Computed properties of Ba3Pd2Ag2 (Immm)

Ba3Pd2Ag2 was built from Ba3Pd2Zn2 (Immm) by replacing Zn by Ag.

How was it computed?
We optimised the atoms and lattice with plane-wave r2SCAN in VASP, keeping the symmetry. For comparison we relaxed it with PBEsol (VASP) and the machine-learned potential PET-OMat-S.

Computing times, on virtual CPUs of a shared Intel Xeon server
Method | k-points | One run
r2SCAN (VASP) | 9×9×9 | 6.5 min on 16 CPUs
PBEsol (VASP) | 9×9×9 | 3.1 min on 8 CPUs
PET-OMat-S | n/a | under 1 s on 1 CPU
One run is the wall time to compute the 7-atom cell from scratch, at fixed geometry with those k-points, plus any analysis of its bands, orbitals and charges, which differs between methods.

The density of states is a broadened average over interpolated bands, and can be 20% or more from the value at the Fermi level itself.

What does the calculation predict?
Property | Method and value
Formation energy (eV/atom) | r2SCAN gives −0.428, PBEsol gives −0.363, PET-OMat-S gives −0.398
Volume per atom (Å³) | r2SCAN gives 30.43, PBEsol gives 28.83, PET-OMat-S gives 31.44
Bulk modulus (GPa) | PET-OMat-S gives 30
Density of states at E_F (states/eV per atom) | r2SCAN gives 0.46, PBEsol gives 0.49

It has no band gap in r2SCAN.

What is known of its stability?
At 0 K, PET-OMat-S finds no imaginary vibration in a supercell of 28 atoms.

Where are the atoms?
The crystal is orthorhombic (Immm). Its primitive cell in extended XYZ format, in Å:
7
Lattice="-4.6799 0 0 0 4.5589 0 2.3399 -2.2795 -9.9838" pbc="T T T"
Ag -2.34 2.279 -1.364
Ag 0 0 -8.62
Pd 0 2.279 -2.867
Pd -2.34 0 -7.116
Ba 0 0 0
Ba 0 2.279 -6.235
Ba -2.34 0 -3.749